VRuCu2 (P4/mmm)

This crystal was modelled from VRuCo2 (P4/mmm) by replacing Co by Cu.

Method
Structure relaxed by PBEsol in the program VASP. Also run on that structure: r2SCAN+SOC (VASP). Relaxed separately: the machine-learned potential PET-OMat-S and TM (VASP).

Computing times, on virtual CPUs of a shared Intel Xeon server
Method | k-points | One run
PBEsol (VASP) | 10×10×10 | 4.8 min on 1 CPU
r2SCAN+SOC (VASP) | 10×10×10 | 7 min on 12 CPUs
TM (VASP) | 10×10×10 | 2.4 min on 12 CPUs
RPA@PBEsol (VASP) | n/a | 41 min on 16 CPUs
PET-OMat-S | n/a | under 1 s on 1 CPU
One run is the wall time to compute the 4-atom cell from scratch, at fixed geometry with those k-points, plus any analysis of its bands, orbitals and charges, which differs between methods. The RPA's time for a cell covers about twenty starts of its program, on the primitive cell and several k-meshes, which count as one run.

The Fermi velocity is from interpolated bands, which at times puts it 10 to 20% too low. TM is Tao and Mo's meta-GGA, which comes from an expansion of the density matrix. The density of states is a broadened average over interpolated bands, and can be 20% or more from the value at the Fermi level itself. The spins were started parallel, and another order may lie lower.

Properties
Property | Method and value
Formation energy (eV/atom) | PBEsol gives 0.015, PET-OMat-S gives 0.013
Spin moment per atom (μB) | PBEsol gives 0.02, r2SCAN+SOC gives 0.24, TM gives 0.20
Volume per atom (Å³) | PBEsol gives 12.21, PET-OMat-S gives 12.66
Bulk modulus (GPa) | PBEsol gives 220, PET-OMat-S gives 198
Density of states at E_F (states/eV per atom) | PBEsol gives 0.77, r2SCAN+SOC gives 0.42, TM gives 0.60
Shear modulus (GPa) | PBEsol gives 76, PET-OMat-S gives 90
Highest phonon at Γ (cm⁻¹) | PBEsol gives 266, PET-OMat-S gives 253
Mean Fermi velocity (10⁵ m/s) | PBEsol gives 2.9, TM gives 3.2

It has no band gap in PBEsol.

Stability
At 0 K, PBEsol finds no imaginary vibration at the zone centre. The RPA's numerical error is about 5 meV per atom in a crystal with a clear gap and 15 in one without (40 in a magnetic metal), or at times three times that, so it doesn't resolve smaller differences. In RPA@PBEsol (VASP), at the PBEsol geometry and so with some strain energy, this crystal's formation energy from the elements is 0.018 eV/atom.

Structure
The crystal is tetragonal, P4/mmm (No. 123), with a = 3.471 Å, c = 4.054 Å. Its sites are V 1a (0, 0, 0); Cu 2e (0, 1/2, 1/2); Ru 1c (1/2, 1/2, 0).